Relaxed structures: ScGaN2

A uniaxial stress strained ScGaN2 along [110]. Positive strain is tensile. Indices refer to the conventional cell of the ordered crystal (P4/mmm). On the cubic axes of the simpler crystal in which Sc and Ga aren't told apart, [110] is of the type <100>. The atoms and the rest of the lattice relaxed, so that the only stress is the imposed one.

ScGaN2 (P4/mmm), -0.8% uniaxial strain along [110], relaxed in PBE (ABINIT):
{"group": "Cmmm", "cell": {"a": 4.371, "b": 4.415, "c": 4.455}, "sites": [["Ga", "2a", 0, 0, 0], ["N", "2b", 0, 0.5, 0], ["N", "2d", 0, 0, 0.5], ["Sc", "2c", 0, 0.5, 0.5]]}

ScGaN2 (P4/mmm), +0.8% uniaxial strain along [110], relaxed in PBE (ABINIT):
{"group": "Cmmm", "cell": {"a": 4.398, "b": 4.441, "c": 4.433}, "sites": [["Ga", "2a", 0, 0, 0], ["N", "2b", 0, 0.5, 0], ["N", "2d", 0, 0, 0.5], ["Sc", "2c", 0, 0.5, 0.5]]}

ScGaN2 (P4/mmm), +1.6% uniaxial strain along [110], relaxed in PBE (ABINIT):
{"group": "Cmmm", "cell": {"a": 4.39, "b": 4.477, "c": 4.422}, "sites": [["Ga", "2a", 0, 0, 0], ["N", "2b", 0, 0.5, 0], ["N", "2d", 0, 0, 0.5], ["Sc", "2c", 0, 0.5, 0.5]]}

ScGaN2 (P4/mmm), +1.6% uniaxial strain along [110], other dimensions held, relaxed in PBE (ABINIT):
{"group": "Cmmm", "cell": {"a": 4.406, "b": 4.477, "c": 4.444}, "sites": [["Ga", "2a", 0, 0, 0], ["N", "2b", 0, 0.5, 0], ["N", "2d", 0, 0, 0.5], ["Sc", "2c", 0, 0.5, 0.5]]}
